Crystal record: Hf3TaC4 (Cmmm)

The starting structure is a calculated one from the Alexandria database (agm003560427).

Structure relaxed by r2SCAN in our DFT code. Relaxed separately: the hybrid HSE06 (our DFT code) and PBEsol (our DFT code).

Computing times, on virtual CPUs of a shared AMD EPYC server
Method | k-points | One run
r2SCAN (our DFT code) | 7×7×11 | 65 s on 1 CPU
PBEsol (our DFT code) | 7×7×11 | 32 s on 1 CPU
r2SCAN+rVV10 (VASP) | 7×7×11 | not given
HSE06 (our DFT code) | 6×6×9 | 66 s on 4 CPUs
One run is the wall time to compute the 8-atom cell from scratch, at fixed geometry with those k-points, plus any analysis of its bands, orbitals and charges, which differs between methods.

The formation energy's elemental references include diamond-cubic C. The resistivity is only the part that phonons cause in a perfect, ordered crystal, by the Boltzmann equation with harmonic phonons and no thermal expansion. In tests, half of 74 compounds measured 1.1 to 2 times r2SCAN's value, or 1.2 to 2.1 times PBEsol's, in part from their defects. A quarter measured more, carbides often several times as much, and a few about a third less than was computed. Spin-orbit coupling is left out, and can matter with Hf or Ta: in tests with Ta, W, Re, Ir and Pt, leaving it out put the resistivity 4 to 36% low. The mean over directions is the inverse of the mean conductivity, and is near a polycrystal's value. HSE06 tends to make a metal's bands too wide and its moments too large, so a GGA is often nearer to measurement.

The crystal is orthorhombic (Cmmm). Its primitive cell in extended XYZ format, in Å:
8
Lattice="3.2495 -4.5848 0 3.2495 4.5848 0 0 0 3.2437" pbc="T T T"
C 1.67 0 1.622
C 4.829 0 1.622
C 3.25 -2.257 0
C 3.25 2.257 0
Hf 0 0 0
Hf 1.625 2.292 1.622
Hf 1.625 -2.292 1.622
Ta 3.25 0 0

Method | Formation energy (eV/atom) | Volume per atom (Å³) | Resistivity from phonons at 300 K (mean over directions), in μΩ cm | Bulk modulus (GPa)
r2SCAN | −1.078 | 12.08 | 13.9 | n/a
HSE06 | −1.021 | 12.05 | n/a | 274
PBEsol | −0.960 | 11.85 | 12.8 | 274

It has no band gap in r2SCAN, and the states at the Fermi level are mainly C p, Hf d and Ta d. It has none in HSE06 either.

A sample of this composition has been made, with a cell that fits Fm-3m (Deadmore, 1966).

At 0 K, r2SCAN finds no imaginary vibration in a supercell of 128 atoms.